Relaxed structures: LaAgO2

Films of LaAgO2 with (11-20) faces were cut to different thicknesses. Each has the bulk's composition, and bare surfaces. Indices refer to the conventional cell of the ordered crystal (P63/mmc). The in-plane lattice was held at the bulk's, and all atoms relaxed.

The (11-20) surface of LaAgO2 (P63/mmc), 3.8 Å film, relaxed in PBE:
16
Lattice="12.3579 0 0 0 6.6524 0 0 0 14.9181" pbc="T T F"
Ag 9.268 1.248 6.606
O 7.253 1.282 6.609
O 11.284 1.282 6.609
O 1.074 5.37 6.609
Ag 3.089 5.404 6.606
O 5.105 5.37 6.609
La 0 3.326 6.828
La 6.179 3.326 6.828
La 0 0 8.09
La 6.179 0 8.09
O 1.074 2.044 8.309
O 5.105 2.044 8.309
Ag 3.089 2.078 8.312
O 7.253 4.608 8.309
Ag 9.268 4.574 8.312
O 11.284 4.608 8.309

The (11-20) surface of LaAgO2 (P63/mmc), 5.8 Å film, relaxed in PBE:
24
Lattice="12.3579 0 0 0 6.6524 0 0 0 16.8363" pbc="T T F"
La 0 3.326 6.606
La 6.179 3.326 6.606
O 7.233 1.337 6.692
O 11.304 1.337 6.692
Ag 9.268 1.351 6.748
O 1.054 5.315 6.692
Ag 3.089 5.301 6.748
O 5.125 5.315 6.692
La 0 0 8.418
La 6.179 0 8.418
O 1.054 2.295 8.418
O 5.124 2.295 8.418
Ag 3.089 2.455 8.418
Ag 9.268 4.197 8.418
O 7.233 4.358 8.418
O 11.303 4.358 8.418
O 7.233 1.337 10.144
O 11.304 1.337 10.144
Ag 9.268 1.351 10.089
O 1.054 5.315 10.144
Ag 3.089 5.301 10.089
O 5.125 5.315 10.144
La 0 3.326 10.231
La 6.179 3.326 10.231

The (11-20) surface of LaAgO2 (P63/mmc), 7.7 Å film, relaxed in PBE:
32
Lattice="12.3579 0 0 0 6.6524 0 0 0 18.7544" pbc="T T F"
O 7.246 1.311 6.671
Ag 9.268 1.306 6.717
O 11.291 1.311 6.671
La 0 3.326 6.689
La 6.179 3.326 6.689
O 1.067 5.341 6.671
Ag 3.089 5.347 6.717
O 5.112 5.341 6.671
La 0 0 8.28
La 6.179 0 8.28
O 1.043 2.241 8.412
O 5.136 2.241 8.412
O 7.222 4.411 8.412
O 11.315 4.411 8.412
Ag 3.089 2.281 8.467
Ag 9.268 4.372 8.467
Ag 9.268 1.046 10.288
O 7.222 1.085 10.342
O 11.315 1.085 10.342
O 1.043 5.567 10.342
Ag 3.089 5.607 10.288
O 5.136 5.567 10.342
La 0 3.326 10.475
La 6.179 3.326 10.475
Ag 3.089 2.02 12.037
Ag 9.268 4.632 12.037
La 0 0 12.065
La 6.179 0 12.065
O 1.067 2.015 12.083
O 5.112 2.015 12.083
O 7.246 4.637 12.083
O 11.291 4.637 12.083

The (11-20) surface of LaAgO2 (P63/mmc), 9.6 Å film, relaxed in PBE:
40
Lattice="12.3579 0 0 0 6.6524 0 0 0 20.6726" pbc="T T F"
La 0 3.326 6.634
La 6.179 3.326 6.634
O 7.243 1.324 6.699
Ag 9.268 1.331 6.742
O 11.294 1.324 6.699
O 1.064 5.328 6.699
Ag 3.089 5.322 6.742
O 5.115 5.328 6.699
La 0 0 8.352
La 6.179 0 8.352
O 1.05 2.261 8.391
Ag 3.089 2.341 8.415
O 5.129 2.261 8.391
Ag 9.268 4.311 8.415
O 7.229 4.391 8.391
O 11.308 4.391 8.391
O 7.199 1.128 10.336
O 11.338 1.128 10.336
Ag 9.268 1.162 10.336
La 0 3.326 10.336
La 6.179 3.326 10.336
O 1.02 5.524 10.336
Ag 3.089 5.49 10.336
O 5.159 5.524 10.336
La 0 0 12.321
La 6.179 0 12.321
O 1.05 2.261 12.282
Ag 3.089 2.341 12.257
O 5.129 2.261 12.282
Ag 9.268 4.311 12.257
O 7.229 4.391 12.282
O 11.308 4.391 12.282
Ag 9.268 1.331 13.931
Ag 3.089 5.322 13.931
O 7.243 1.324 13.974
O 11.294 1.324 13.974
La 0 3.326 14.038
La 6.179 3.326 14.038
O 1.064 5.328 13.974
O 5.115 5.328 13.974
